Computed properties of Au6LiAgZn4 (I4/mmm)

This crystal was modelled from Au3AgCu2 (P4/mmm) by replacing Cu by Zn, then replacing 50% of the Ag by Li in an ordered pattern.

Method
We optimised the atoms and lattice with plane-wave r2SCAN in our DFT code, keeping the symmetry. For comparison we relaxed it with PBEsol (Quantum ESPRESSO) and the machine-learned potential PET-OMAD-S.

Computing times, on virtual CPUs of a shared AMD EPYC server
Method | k-points | One run
r2SCAN (our DFT code) | 7×7×7 | 1.9 min on 1 CPU
r2SCAN (VASP) | 7×7×7 | not given
PBEsol (Quantum ESPRESSO) | 7×7×7 | not given
mBEEF (VASP) | 7×7×7 | not given
LAK (VASP) | 7×7×7 | not given
HSE06 (our DFT code) | 7×7×7 | 51 s on 16 CPUs
HISS (our DFT code) | 7×7×7 | 44 s on 16 CPUs
PET-OMAD-S | n/a | under 1 s on 1 CPU
One run is the wall time to compute the 12-atom cell from scratch, at fixed geometry with those k-points, plus any analysis of its bands, orbitals and charges, which differs between methods.

The density of states is a broadened average over interpolated bands, and can be 20% or more from the value at the Fermi level itself.

Properties
Method | Formation energy (eV/atom) | Volume per atom (Å³) | Bulk modulus (GPa) | Density of states within 0.4 eV of E_F (states/eV per atom)
r2SCAN | −0.257 | 15.94 | n/a | 0.24
PBEsol | −0.254 | 15.51 | n/a | 0.25
PET-OMAD-S | −0.258 | 15.49 | 120 | n/a

It has no band gap in r2SCAN. It has none in HSE06 or HISS either.

Stability
At 0 K, PET-OMAD-S finds no imaginary vibration in a supercell of 48 atoms.

Structure
{"space_group": "I4/mmm (No. 139)", "abc_angstrom": [4.377, 4.377, 19.971], "angles": [90, 90, 90], "sites": [["Zn", "4e", 0, 0, 0.1682], ["Zn", "4e", 0, 0, 0.3324], ["Li", "2a", 0, 0, 0], ["Ag", "2b", 0, 0, 0.5], ["Au", "4d", 0, 0.5, 0.25], ["Au", "8g", 0, 0.5, 0.0903]]}